Pt2NiPd5Ge4Si4 (I4mm)

This crystal was built from PtNi3Ge2Si2 (Pmm2; itself made from NiSi by substitution) by replacing 83.3% of the Ni by Pd in an ordered pattern.

VASP relaxed the cell in PBEsol, with PBE PAW potentials (Si, Ni, Ge_d, Pd, Pt), a 500 eV cutoff, Gaussian smearing of 0.1 eV. A copy was also relaxed with the machine-learned potential PET-OMat-S.

Computing times, on virtual CPUs of a shared Intel Xeon server
Method | k-points | One run
PBEsol (VASP) | 7×7×7 | 3 min on 16 CPUs
PET-OMat-S | n/a | under 1 s on 1 CPU
One run is the wall time to compute the 16-atom cell from scratch, at fixed geometry with those k-points, plus any analysis of its bands, orbitals and charges, which differs between methods.

The properties listed below are for a state with no moment on Ni. The density of states is a broadened average over interpolated bands, and can be 20% or more from the value at the Fermi level itself.

{"space_group": "I4mm (No. 107)", "abc_angstrom": [4.793, 4.793, 20.151], "angles": [90, 90, 90], "sites": [["Si", "4b", 0, 0.5, 0.0397], ["Si", "2a", 0, 0, 0.4603], ["Si", "2a", 0, 0, 0.9562], ["Pd", "4b", 0, 0.5, 0.1624], ["Pd", "4b", 0, 0.5, 0.4192], ["Pd", "2a", 0, 0, 0.3393], ["Ni", "2a", 0, 0, 0.8371], ["Ge", "2a", 0, 0, 0.2086], ["Ge", "2a", 0, 0, 0.7138], ["Ge", "4b", 0, 0.5, 0.2928], ["Pt", "2a", 0, 0, 0.077], ["Pt", "2a", 0, 0, 0.5794]]}

Method | Formation energy (eV/atom) | Volume per atom (Å³) | Bulk modulus (GPa) | Density of states within 0.4 eV of E_F (states/eV per atom)
PBEsol | −0.510 | 14.47 | n/a | 0.28
PET-OMat-S | −0.434 | 15.06 | 139 | n/a

It has no band gap in PBEsol.

At 0 K, PET-OMat-S finds no imaginary vibration in a supercell of 64 atoms. Its PBEsol energy of mixing from PtNi3Ge2Si2 and PtPd3Ge2Si2 in the Pmm2 structure is +13 meV/atom.